Magnetic moments of KNiFeF6 (C2/c)

The starting structure is that of CsCoFeF6 (Imma), with Co replaced by Ni, and Cs replaced by K.

Method
VASP relaxed the atoms and the lattice in PBE+U, with PBE PAW potentials (F, K_sv, Fe_pv, Ni_pv), a 520 eV cutoff, Gaussian smearing of 0.05 eV, U = 5.3 eV on Fe d, U = 6.2 eV on Ni d and 4×4×4 k-points along the computed cell's own vectors. r2SCAN was run once at that geometry, with no U, from the same starting spins. The spins are collinear and spin–orbit coupling is left out, so no moment has an orbital part. An atom's moment is the part within a sphere round it, so the atoms' moments needn't add up to the cell's. In a test, such moments on V to Ni lay typically 0.2 to 0.4 μB from measured ordered moments. In a test, a search of spin orders like the one below ended with antiparallel spins for three in four known antiferromagnets, and with parallel ones for seven in eight ferromagnets.

Computing times, on virtual CPUs of a shared Intel Xeon server
Method | k-points | Work | Runs | Total CPU time
PBE+U (VASP) | 4×4×4 | 1 cell of 18 atoms, relaxed | 12 | 9.3 h
r2SCAN (VASP) | 4×4×4 | 1 cell of 18 atoms, fixed geometry | 1 | 2 h
A total includes any relaxation, mostly from another method's geometry, and further runs for band edges, spin states, other properties or references, whose cells and meshes can differ.

A machine-learned potential finds that the relaxed structure, once disturbed, distorts and gains about 10 meV per atom or more. The relaxed crystal lies within 0.1 Å of the higher symmetry Imma. In a test of crystals so near a higher symmetry, about one in twenty had stopped over 1 meV per atom short of its minimum. The PBE+U formation energy is against the pure elements, each relaxed by the same method but with no U on Fe or Ni. It includes the fitted corrections of Wang et al. (2021) that the Materials Project uses: −0.462 eV for each F, −2.256 eV for each Fe and −2.541 eV for each Ni. In a test on known compounds, such values lay typically 0.05 eV per atom from measured enthalpies, and over 0.18 in one case of ten. It doesn't show whether the crystal is stable against other compounds.

Results
Property | Method and value
Net spin moment of the 18-atom cell | PBE+U gives 0.00 μB, r2SCAN gives 0.00 μB
Formation energy | PBE+U gives −2.674 eV/atom
Volume | PBE+U gives 15.59 Å³ per atom

In PBE+U the state given has antiparallel spins that cancel, and a gap at the computed k-points. Its spins started with sizes of 5 μB on Fe and 3 μB on Ni. The crystal was first relaxed from a start with parallel spins, and two other patterns of signs were then tried at that geometry. The lower lay 31 meV per atom of Fe or Ni below the first state, so it was relaxed in its turn and is the one given. The first had parallel spins, with a net moment of 14.00 μB for this cell. An order that wasn't tried may lie lower. The relaxation kept the symmetry of the atoms and their starting spins. Any distortions of under 0.02 Å were then averaged out. The crystal started in the space group Imma and ended in C2/c. That change may belong to this one state at 0 K, and need not be seen in a sample.

Structure
The crystal is monoclinic (C2/c). Its 18-atom cell in POSCAR format:
KNiFeF6
1.0
-3.6147 3.7202 5.2112
3.6147 -3.7202 5.2112
3.6189 3.7243 -5.2112
F K Fe Ni
12 2 2 2
Direct
0.813 0.063 0.75
0.422 0.672 0.75
0.8294 0.6821 0.7554
0.4268 0.0741 0.7446
0.8269 0.0705 0.1433
0.4272 0.6836 0.3567
0.187 0.937 0.25
0.578 0.328 0.25
0.1706 0.3179 0.2446
0.5732 0.9259 0.2554
0.1731 0.9295 0.8567
0.5728 0.3164 0.6433
0.8406 0.5906 0.25
0.1594 0.4094 0.75
0.5 0 0.5
0 0 0
0.5 0 0
0.5 0.5 0.5

Spin moments in μB, in the same order of atoms:
PBE+U: 0.00 0.00 −0.10 0.10 −0.06 0.06 0.00 0.00 −0.10 0.10 −0.06 0.06 0.00 0.00 4.42 −4.42 1.84 −1.84
r2SCAN: 0.00 0.00 −0.13 0.13 −0.07 0.07 0.00 0.00 −0.13 0.13 −0.07 0.07 0.00 0.00 4.26 −4.26 1.75 −1.75